Ba2SrPbF4Cl2I2 (Pm)

This crystal was modelled from Ba2F2BrI (P4mm) by replacing Br by Cl, then making a 2 + 2 superlattice of Ba and Sr (100) planes (on the ordered crystal's own axes), then replacing 50% of the Sr by Pb in an ordered pattern.

Structure relaxed by PBEsol in our DFT code. Also run on that structure: the hybrid HSE03 (our DFT code). Relaxed separately: the machine-learned potential SevenNet-l3i5+D3(BJ).

Computing times, on virtual CPUs of a shared Intel Xeon (Granite Rapids) server
Method | k-points | One run
PBEsol (our DFT code) | 6×3×3 | 84 s on 1 CPU
r2SCAN (VASP) | 6×3×3 | not given
HSE03 (our DFT code) | 4×2×2 | 9 min on 1 CPU
SevenNet-l3i5+D3(BJ) | n/a | under 1 s on 1 CPU
One run is the wall time to compute the 12-atom cell from scratch, at fixed geometry with those k-points, plus any analysis of its bands, orbitals and charges, which differs between methods.

Spin-orbit coupling is left out of the properties listed below, though the crystal holds I and Pb. The formation energy's elemental references include the I2 molecule.

The crystal is monoclinic (Pm). Its primitive cell in POSCAR format:
Ba2SrPbF4Cl2I2
1.0
4.2495 0 0
0 8.1002 -0.0084
0 -0.0086 8.507
F Cl I Pb Ba Sr
4 2 2 1 2 1
Direct
0 0.9909 0.2592
0 0.9878 0.74
0.5 0.9917 0.0042
0.5 0.9879 0.4953
0.5 0.6892 0.2611
0.5 0.6837 0.7375
0 0.3612 0.0144
0 0.3692 0.4864
0.5 0.1588 0.2551
0.5 0.166 0.7479
0 0.7996 0.0017
0 0.8139 0.4973

Property | PBEsol | HSE03 | SevenNet-l3i5+D3(BJ)
Band gap (eV) | 3.81 | 4.71 | n/a
Formation energy (eV/atom) | −2.787 | n/a | −2.890
Volume per atom (Å³) | 24.40 | n/a | 25.18
Bulk modulus (GPa) | 31 | n/a | 34

In PBEsol the gap is nearly direct in this ordered cell; the valence edge is mainly I p; the conduction edge is mainly Pb p.

At 0 K, PBEsol finds no imaginary vibration at the zone centre. Its PBEsol energy of mixing from BaSrF2ClI and BaPbF2ClI in the Pm structure is −7 meV/atom.